Relaxed structures: Al3B5P5As3

In Al3B5P5As3, one P atom in 15 (site 1 of 5) was replaced by S or Se. All runs used one cell of 48 atoms, in which the atoms and the lattice relaxed.

Al3B5P5As3 (P3m1), relaxed in r2SCAN+D4 (our DFT code):
{"group": "P3m1", "cell": {"a": 3.47, "c": 23.674}, "sites": [["Al", "1b", "1/3", "2/3", 0.2397], ["Al", "1b", "1/3", "2/3", 0.493], ["Al", "1c", "2/3", "1/3", 0.6339], ["As", "1b", "1/3", "2/3", 0.6814], ["As", "1b", "1/3", "2/3", 0.9079], ["As", "1c", "2/3", "1/3", 0.0248], ["B", "1b", "1/3", "2/3", 0.7688], ["B", "1b", "1/3", "2/3", 0.996], ["B", "1c", "2/3", "1/3", 0.1136], ["B", "1c", "2/3", "1/3", 0.3666], ["B", "1c", "2/3", "1/3", 0.8784], ["P", "1b", "1/3", "2/3", 0.1395], ["P", "1b", "1/3", "2/3", 0.3928], ["P", "1c", "2/3", "1/3", 0.2828], ["P", "1c", "2/3", "1/3", 0.536], ["P", "1c", "2/3", "1/3", 0.7948]]}

S substituting for P (site 1 of 5) in Al3B5P5As3 (P3m1), 1 in 15, relaxed in r2SCAN (our DFT code) (doubtful: the cells may differ in a second way, such as a distortion that only some of them made, so their differences needn't come from the stated change):
48
Lattice="5.2549 3.0005 -0.0074 0.0289 -6.0511 -0.0074 0.0504 -0.0291 -23.6458" pbc="T T T"
B 1.844 -1.065 -23.561
B 3.586 1.953 -23.561
B 0.11 -4.087 -23.536
As 1.849 -1.078 -21.474
As 3.6 1.955 -21.474
As 0.119 -4.092 -21.43
B 0.081 -2.066 -20.777
B 3.601 -2.071 -20.785
B 1.893 0.918 -20.762
P 3.55 -2.059 -18.815
S 2.027 0.841 -18.835
P 5.3 0.972 -18.815
B 1.836 -1.188 -18.202
B 3.689 2.021 -18.202
B 4.871 -0.801 -18.1
As 3.56 -4.036 -16.152
As 5.227 -1.006 -16.154
As 1.762 -1.049 -16.145
Al 1.774 -5.047 -15.119
Al 3.515 -2.031 -14.986
Al 5.258 0.989 -14.986
P 1.767 -5.044 -12.774
P 3.511 -2.031 -12.666
P 5.256 0.992 -12.666
Al 3.507 -4.067 -11.7
Al 1.762 -0.987 -11.693
Al 5.297 -1.047 -11.703
P 3.535 -4.062 -9.321
P 1.772 -1.014 -9.314
P 5.292 -1.044 -9.322
B 1.793 -5.058 -8.682
B 3.535 -2.041 -8.699
B 5.277 0.976 -8.699
P 1.791 -5.057 -6.696
P 3.533 -2.04 -6.71
P 5.275 0.977 -6.71
Al 0.038 -4.045 -5.694
Al 1.783 -1.033 -5.692
Al 3.527 1.99 -5.692
P 0.047 -4.05 -3.314
P 1.79 -1.035 -3.311
P 3.533 1.984 -3.311
B 0.04 -2.038 -2.693
B 3.555 -2.05 -2.7
B 1.78 0.983 -2.696
As 0.04 -2.039 -0.585
As 3.556 -2.05 -0.592
As 1.781 0.983 -0.588

S substituting for P (site 1 of 5) in Al3B5P5As3 (P3m1), 1 in 15, relaxed in PBEsol (our DFT code) (doubtful: the cells may differ in a second way, such as a distortion that only some of them made, so their differences needn't come from the stated change):
48
Lattice="5.2136 2.9747 -0.0065 0.0307 -6.0025 -0.0065 0.0445 -0.0257 -23.6409" pbc="T T T"
B 1.826 -1.053 -23.557
B 3.553 1.938 -23.557
B 0.107 -4.052 -23.53
As 1.829 -1.066 -21.477
As 3.565 1.941 -21.477
As 0.114 -4.056 -21.432
B 3.566 -2.054 -20.797
B 0.075 -2.044 -20.79
B 1.866 0.917 -20.766
P 3.515 -2.047 -18.835
S 1.997 0.842 -18.841
P 5.258 0.971 -18.835
B 1.82 -1.155 -18.238
B 3.638 1.993 -18.238
B 4.859 -0.811 -18.142
As 3.535 -3.999 -16.189
As 1.745 -1.044 -16.182
As 5.186 -0.999 -16.196
Al 1.758 -5.005 -15.111
Al 3.486 -2.009 -14.973
Al 5.21 0.978 -14.973
P 1.751 -5.001 -12.784
P 3.48 -2.015 -12.661
P 5.213 0.985 -12.661
Al 0.045 -4.016 -11.666
Al 3.473 -4.038 -11.669
Al 1.747 -0.971 -11.662
P 0.038 -4.012 -9.288
P 3.508 -4.03 -9.293
P 1.758 -1.005 -9.286
B 1.778 -5.017 -8.669
B 3.506 -2.024 -8.691
B 5.234 0.968 -8.691
P 1.775 -5.015 -6.694
P 3.502 -2.022 -6.713
P 5.23 0.971 -6.713
Al 0.034 -4.01 -5.666
Al 1.766 -1.025 -5.664
Al 3.498 1.975 -5.664
P 0.05 -4.019 -3.286
P 1.779 -1.029 -3.283
P 3.509 1.966 -3.283
B 0.041 -2.022 -2.681
B 3.529 -2.035 -2.688
B 1.767 0.974 -2.687
As 0.041 -2.023 -0.578
As 3.53 -2.034 -0.585
As 1.767 0.974 -0.584

S substituting for P (site 1 of 5) in Al3B5P5As3 (P3m1), 1 in 15, relaxed in r2SCAN+D4 (our DFT code) (doubtful: the cells may differ in a second way, such as a distortion that only some of them made, so their differences needn't come from the stated change):
48
Lattice="5.2349 2.9912 -0.0074 0.027 -6.0292 -0.0074 0.0502 -0.029 -23.5829" pbc="T T T"
B 0.108 -4.071 -23.473
B 1.836 -1.06 -23.497
B 3.572 1.947 -23.497
As 0.116 -4.076 -21.374
As 1.841 -1.073 -21.417
As 3.586 1.949 -21.417
B 0.08 -2.058 -20.725
B 3.585 -2.063 -20.732
B 1.883 0.917 -20.707
P 3.537 -2.053 -18.769
S 2.014 0.842 -18.784
P 5.282 0.97 -18.769
B 1.828 -1.187 -18.157
B 3.677 2.017 -18.157
B 4.862 -0.803 -18.062
As 3.547 -4.019 -16.113
As 1.755 -1.046 -16.106
As 5.206 -1.001 -16.118
Al 1.765 -5.028 -15.082
Al 3.502 -2.023 -14.945
Al 5.239 0.985 -14.945
P 1.759 -5.025 -12.745
P 3.497 -2.023 -12.633
P 5.236 0.99 -12.633
Al 3.49 -4.052 -11.666
Al 0.043 -4.034 -11.661
Al 1.755 -0.981 -11.659
P 3.519 -4.046 -9.295
P 1.765 -1.009 -9.287
P 5.271 -1.039 -9.296
B 1.784 -5.039 -8.657
B 3.52 -2.033 -8.676
B 5.256 0.974 -8.676
P 1.783 -5.039 -6.676
P 3.518 -2.032 -6.693
P 5.255 0.975 -6.693
Al 0.035 -4.03 -5.673
Al 1.775 -1.029 -5.672
Al 3.514 1.984 -5.672
P 0.044 -4.035 -3.302
P 1.781 -1.03 -3.299
P 3.518 1.979 -3.299
B 0.038 -2.029 -2.684
B 3.539 -2.041 -2.691
B 1.772 0.981 -2.688
As 0.039 -2.031 -0.581
As 3.541 -2.041 -0.589
As 1.774 0.98 -0.585

S substituting for P (site 1 of 5) in Al3B5P5As3 (P3m1), 1 in 15, relaxed in HSE06 (our DFT code) (doubtful: the cells may differ in a second way, such as a distortion that only some of them made, so their differences needn't come from the stated change):
48
Lattice="5.2362 2.9794 -0.0069 0.0378 -6.0244 -0.0069 0.047 -0.0271 -23.6116" pbc="T T T"
B 0.11 -4.066 -23.499
B 1.834 -1.059 -23.529
B 3.567 1.942 -23.529
As 0.12 -4.071 -21.395
As 1.84 -1.074 -21.447
As 3.583 1.944 -21.447
B 3.582 -2.064 -20.762
B 0.075 -2.049 -20.756
B 1.881 0.915 -20.739
P 3.524 -2.051 -18.797
S 2.015 0.837 -18.813
P 5.271 0.975 -18.797
B 1.842 -1.152 -18.185
B 3.651 1.981 -18.185
B 4.875 -0.814 -18.101
As 5.235 -1.022 -16.155
As 3.572 -4.039 -16.136
As 1.78 -1.052 -16.129
Al 1.786 -5.033 -15.095
Al 3.531 -2.034 -14.974
Al 5.26 0.96 -14.974
P 1.765 -5.021 -12.75
P 3.5 -2.025 -12.651
P 5.237 0.982 -12.651
Al 3.503 -4.053 -11.676
Al 1.757 -0.986 -11.669
Al 5.281 -1.048 -11.677
P 3.529 -4.047 -9.295
P 1.766 -1.011 -9.288
P 5.276 -1.045 -9.295
B 1.793 -5.037 -8.665
B 3.526 -2.036 -8.683
B 5.258 0.966 -8.683
P 1.789 -5.035 -6.683
P 3.521 -2.033 -6.698
P 5.254 0.968 -6.698
Al 0.04 -4.025 -5.676
Al 1.776 -1.03 -5.674
Al 3.513 1.978 -5.674
P 0.049 -4.031 -3.296
P 1.783 -1.031 -3.294
P 3.517 1.972 -3.294
B 0.039 -2.027 -2.683
B 3.545 -2.044 -2.69
B 1.77 0.979 -2.687
As 0.039 -2.028 -0.579
As 3.546 -2.043 -0.586
As 1.77 0.978 -0.584

Se substituting for P (site 1 of 5) in Al3B5P5As3 (P3m1), 1 in 15, relaxed in r2SCAN (our DFT code) (doubtful: the cells may differ in a second way, such as a distortion that only some of them made, so their differences needn't come from the stated change):
{"group": "P31m", "cell": {"a": 6.074, "c": 23.683}, "sites": [["Al", "1a", 0, 0, 0.6395], ["Al", "2b", "1/3", "2/3", 0.6315], ["Al", "3c", 0, 0.3266, 0.4936], ["Al", "3c", 0, 0.3341, 0.2403], ["As", "1a", 0, 0, 0.0248], ["As", "2b", "1/3", "2/3", 0.0249], ["As", "3c", 0, 0.3342, 0.9077], ["As", "3c", 0, 0.3433, 0.681], ["B", "1a", 0, 0, 0.1139], ["B", "1a", 0, 0, 0.3661], ["B", "1a", 0, 0, 0.8808], ["B", "2b", "1/3", "2/3", 0.1139], ["B", "2b", "1/3", "2/3", 0.367], ["B", "2b", "1/3", "2/3", 0.8782], ["B", "3c", 0, 0.3339, 0.9961], ["B", "3c", 0, 0.3838, 0.7669], ["P", "1a", 0, 0, 0.2822], ["P", "1a", 0, 0, 0.5401], ["P", "2b", "1/3", "2/3", 0.283], ["P", "2b", "1/3", "2/3", 0.5337], ["P", "2b", "1/3", "2/3", 0.7947], ["P", "3c", 0, 0.3313, 0.3931], ["P", "3c", 0, 0.3335, 0.1398], ["Se", "1a", 0, 0, 0.793]]}

Se substituting for P (site 1 of 5) in Al3B5P5As3 (P3m1), 1 in 15, relaxed in PBEsol (our DFT code) (doubtful: the cells may differ in a second way, such as a distortion that only some of them made, so their differences needn't come from the stated change):
{"group": "P31m", "cell": {"a": 6.031, "c": 23.667}, "sites": [["Al", "1a", 0, 0, 0.6401], ["Al", "2b", "1/3", "2/3", 0.631], ["Al", "3c", 0, 0.3243, 0.4926], ["Al", "3c", 0, 0.3345, 0.2393], ["As", "1a", 0, 0, 0.0246], ["As", "2b", "1/3", "2/3", 0.0247], ["As", "3c", 0, 0.3342, 0.908], ["As", "3c", 0, 0.3448, 0.6825], ["B", "1a", 0, 0, 0.1136], ["B", "1a", 0, 0, 0.3656], ["B", "1a", 0, 0, 0.881], ["B", "2b", "1/3", "2/3", 0.1135], ["B", "2b", "1/3", "2/3", 0.3669], ["B", "2b", "1/3", "2/3", 0.879], ["B", "3c", 0, 0.3336, 0.9961], ["B", "3c", 0, 0.3802, 0.7684], ["P", "1a", 0, 0, 0.2821], ["P", "1a", 0, 0, 0.5413], ["P", "2b", "1/3", "2/3", 0.2833], ["P", "2b", "1/3", "2/3", 0.5334], ["P", "2b", "1/3", "2/3", 0.7958], ["P", "3c", 0, 0.331, 0.3921], ["P", "3c", 0, 0.3336, 0.1388], ["Se", "1a", 0, 0, 0.7933]]}

Se substituting for P (site 1 of 5) in Al3B5P5As3 (P3m1), 1 in 15, relaxed in r2SCAN+D4 (our DFT code) (doubtful: the cells may differ in a second way, such as a distortion that only some of them made, so their differences needn't come from the stated change):
{"group": "P31m", "cell": {"a": 6.051, "c": 23.619}, "sites": [["Al", "1a", 0, 0, 0.6397], ["Al", "2b", "1/3", "2/3", 0.6315], ["Al", "3c", 0, 0.3262, 0.4935], ["Al", "3c", 0, 0.3342, 0.2401], ["As", "1a", 0, 0, 0.0247], ["As", "2b", "1/3", "2/3", 0.0248], ["As", "3c", 0, 0.3342, 0.9077], ["As", "3c", 0, 0.3436, 0.6811], ["B", "1a", 0, 0, 0.1138], ["B", "1a", 0, 0, 0.3661], ["B", "1a", 0, 0, 0.8807], ["B", "2b", "1/3", "2/3", 0.1138], ["B", "2b", "1/3", "2/3", 0.3671], ["B", "2b", "1/3", "2/3", 0.8783], ["B", "3c", 0, 0.3339, 0.9961], ["B", "3c", 0, 0.3835, 0.7671], ["P", "1a", 0, 0, 0.2822], ["P", "1a", 0, 0, 0.5403], ["P", "2b", "1/3", "2/3", 0.2831], ["P", "2b", "1/3", "2/3", 0.5337], ["P", "2b", "1/3", "2/3", 0.7949], ["P", "3c", 0, 0.3312, 0.3931], ["P", "3c", 0, 0.3336, 0.1397], ["Se", "1a", 0, 0, 0.793]]}

Se substituting for P (site 1 of 5) in Al3B5P5As3 (P3m1), 1 in 15, relaxed in HSE06 (VASP) (doubtful: the cells may differ in a second way, such as a distortion that only some of them made, so their differences needn't come from the stated change):
{"group": "P31m", "cell": {"a": 6.051, "c": 23.618}, "sites": [["Al", "1a", 0, 0, 0.6399], ["Al", "2b", "1/3", "2/3", 0.632], ["Al", "3c", 0, 0.3266, 0.4935], ["Al", "3c", 0, 0.3341, 0.24], ["As", "1a", 0, 0, 0.0246], ["As", "2b", "1/3", "2/3", 0.0247], ["As", "3c", 0, 0.3342, 0.9077], ["As", "3c", 0, 0.343, 0.6813], ["B", "1a", 0, 0, 0.1137], ["B", "1a", 0, 0, 0.366], ["B", "1a", 0, 0, 0.8808], ["B", "2b", "1/3", "2/3", 0.1137], ["B", "2b", "1/3", "2/3", 0.367], ["B", "2b", "1/3", "2/3", 0.8785], ["B", "3c", 0, 0.3337, 0.9961], ["B", "3c", 0, 0.3805, 0.7674], ["P", "1a", 0, 0, 0.2822], ["P", "1a", 0, 0, 0.5401], ["P", "2b", "1/3", "2/3", 0.283], ["P", "2b", "1/3", "2/3", 0.5339], ["P", "2b", "1/3", "2/3", 0.7951], ["P", "3c", 0, 0.3314, 0.3927], ["P", "3c", 0, 0.3336, 0.1394], ["Se", "1a", 0, 0, 0.793]]}
